Relaxed structures: GeSi4C4Sn

In GeSi4C4Sn, every Ge atom was replaced by Ti or Pb. Each began in the structure of GeSi4C4Sn, and the atoms and the lattice relaxed within its symmetry.

PbSi4C4Sn (P3m1), unstable to distortion according to a learned potential, relaxed in PBE (GPAW):
{"group": "P3m1", "cell": {"a": 3.211, "c": 16.93}, "sites": [["C", "1a", 0, 0, 0.8345], ["C", "1b", "1/3", "2/3", 0.5028], ["C", "1b", "1/3", "2/3", 0.9832], ["C", "1c", "2/3", "1/3", 0.6886], ["Pb", "1a", 0, 0, 0.3003], ["Si", "1a", 0, 0, 0.4668], ["Si", "1a", 0, 0, 0.9471], ["Si", "1b", "1/3", "2/3", 0.0958], ["Si", "1c", "2/3", "1/3", 0.7983], ["Sn", "1b", "1/3", "2/3", 0.6327]]}

PbSi4C4Sn (P3m1), held on the lattice of GeSi4C4Sn, relaxed in PBE (GPAW):
{"group": "P3m1", "cell": {"a": 3.306, "c": 14.189}, "sites": [["C", "1a", 0, 0, 0.8408], ["C", "1b", "1/3", "2/3", 0.004], ["C", "1b", "1/3", "2/3", 0.4737], ["C", "1c", "2/3", "1/3", 0.6784], ["Pb", "1a", 0, 0, 0.2688], ["Si", "1a", 0, 0, 0.4486], ["Si", "1a", 0, 0, 0.9701], ["Si", "1b", "1/3", "2/3", 0.1335], ["Si", "1c", "2/3", "1/3", 0.8062], ["Sn", "1b", "1/3", "2/3", 0.626]]}
